Relaxed structures: HfZrSi2O8

In HfZrSi2O8, every Zr atom was replaced by Ti, Ge, Nb or Sn. Each began in the structure of HfZrSi2O8, and the atoms and the lattice relaxed within its symmetry.

HfTiSi2O8 (I-4), relaxed in PBEsol (VASP):
{"group": "I-4", "cell": {"a": 4.645, "c": 10.243}, "sites": [["Hf", "2c", 0, 0.5, 0.25], ["O", "8g", 0.1639, 0.2385, 0.6692], ["O", "8g", 0.1724, 0.7328, 0.0759], ["Si", "2a", 0, 0, 0], ["Si", "2d", 0, 0.5, 0.75], ["Ti", "2b", 0, 0, 0.5]]}

HfGeSi2O8 (I-4), held on the lattice of HfZrSi2O8, relaxed in PBEsol (VASP):
{"group": "I-4", "cell": {"a": 4.726, "c": 10.414}, "sites": [["Ge", "2b", 0, 0, 0.5], ["Hf", "2c", 0, 0.5, 0.25], ["O", "8g", 0.1751, 0.245, 0.6727], ["O", "8g", 0.1788, 0.7281, 0.0726], ["Si", "2a", 0, 0, 0], ["Si", "2d", 0, 0.5, 0.75]]}
